Relaxed structures: HfZn2

One point defect at a time was put into HfZn2: Hf-on-Zn antisite; B interstitial; O interstitial. The perfect cell has 24 atoms. Its lattice was held, and the atoms relaxed.

A neutral Hf-on-Zn antisite in HfZn2 (Fd-3m), 24-atom cell, relaxed in r2SCAN:
{"group": "R-3m", "cell": {"a": 10.298, "c": 12.612}, "sites": [["Hf", "3b", 0, 0, 0.5], ["Hf", "6c", 0, 0, 0.1235], ["Hf", "18h", 0.0036, 0.5018, 0.8746], ["Zn", "9d", 0, 0.5, 0.5], ["Zn", "18f", 0, 0.2477, 0], ["Zn", "18h", 0.0852, 0.1704, 0.6737]]}

A neutral Hf-on-Zn antisite in HfZn2 (Fd-3m), 24-atom cell, relaxed in PBEsol:
{"group": "R-3m", "cell": {"a": 10.228, "c": 12.526}, "sites": [["Hf", "3b", 0, 0, 0.5], ["Hf", "6c", 0, 0, 0.1235], ["Hf", "18h", 0.0027, 0.5014, 0.8744], ["Zn", "9d", 0, 0.5, 0.5], ["Zn", "18f", 0, 0.2482, 0], ["Zn", "18h", 0.0849, 0.1699, 0.6741]]}

A neutral O interstitial in HfZn2 (Fd-3m), 24-atom cell, relaxed in r2SCAN:
{"group": "Cmm2", "cell": {"a": 10.298, "b": 10.298, "c": 7.282}, "sites": [["Hf", "2a", 0, 0, 0.9566], ["Hf", "2b", 0, 0.5, 0.0052], ["Hf", "4c", 0.25, 0.25, 0.4976], ["Hf", "4d", 0.2249, 0, 0.2479], ["Hf", "4e", 0, 0.2576, 0.7586], ["O", "2a", 0, 0, 0.2275], ["Zn", "4d", 0.1244, 0.5, 0.6217], ["Zn", "4d", 0.1305, 0, 0.6205], ["Zn", "4e", 0, 0.1478, 0.4102], ["Zn", "4e", 0, 0.3809, 0.3695], ["Zn", "8f", 0.1267, 0.2606, 0.1229], ["Zn", "8f", 0.2481, 0.1244, 0.874]]}

A neutral O interstitial in HfZn2 (Fd-3m), 24-atom cell, relaxed in PBEsol:
{"group": "Cmm2", "cell": {"a": 10.228, "b": 10.228, "c": 7.232}, "sites": [["Hf", "2a", 0, 0, 0.9548], ["Hf", "2b", 0, 0.5, 0.0045], ["Hf", "4c", 0.25, 0.25, 0.4978], ["Hf", "4d", 0.224, 0, 0.2481], ["Hf", "4e", 0, 0.2577, 0.7592], ["O", "2a", 0, 0, 0.2279], ["Zn", "4d", 0.1244, 0.5, 0.6215], ["Zn", "4d", 0.1307, 0, 0.6199], ["Zn", "4e", 0, 0.1484, 0.4114], ["Zn", "4e", 0, 0.3813, 0.3687], ["Zn", "8f", 0.1265, 0.2598, 0.1233], ["Zn", "8f", 0.2484, 0.1245, 0.874]]}
